AgLi6BiO6 (R-3m)

AgLi6BiO6 was modelled from KLi6BiO6 (R-3m) by replacing K by Ag.

Method
We optimised the atoms and lattice with plane-wave PBE in VASP, keeping the symmetry. We then ran the hybrid PBE0@PBE (GPAW) and mBJ (VASP) on the result. For comparison we relaxed it with the machine-learned potential MACE-MPA-0.

Computing times, on virtual CPUs of a shared server
Method | k-points | One run
PBE (VASP) | 5×5×5 | not given
mBJ (VASP) | 5×5×5 | not given
PBE0@PBE (GPAW) | 3×3×3 | 1.7 min on 4 CPUs
MACE-MPA-0 | n/a | under 1 s on 1 CPU
One run is the wall time to compute the 14-atom cell from scratch, at fixed geometry with those k-points, plus any analysis of its bands, orbitals and charges, which differs between methods.

A machine-learned potential finds that this structure, once disturbed, distorts and gains at least 6 meV per atom. Spin-orbit coupling is left out of the properties listed below, though the crystal holds Bi.

Structure
Trigonal, R-3m (No. 166, hexagonal axes), with a = 8.454 Å, c = 7.336 Å
Li 18f (0, 0.3476, 0)
O 18h (0.1242, 0.2484, 0.156)
Ag 3b (0, 0, 1/2)
Bi 3a (0, 0, 0)

Bi has 6 O at 2.15 Å.

Properties
Property | Method and value
Band gap (eV) | PBE gives 0.62, PBE0@PBE gives 2.66, mBJ gives 2.17
Formation energy (eV/atom) | PBE gives −1.493, MACE-MPA-0 gives −1.569
Volume per atom (Å³) | PBE gives 10.81, MACE-MPA-0 gives 10.99
Harmonic-mean electron mass (m_e) | PBE gives 0.328, mBJ gives 0.547
Harmonic-mean hole mass (m_e) | PBE gives 1.76, mBJ gives 1.26
Highest TO phonon at Γ (cm⁻¹) | PBE gives 579, MACE-MPA-0 gives 579

In PBE the gap is direct; the valence edge is mainly O p; the conduction edge is mainly O p and Ag s.

Stability
At 0 K, PBE finds it unstable against strain.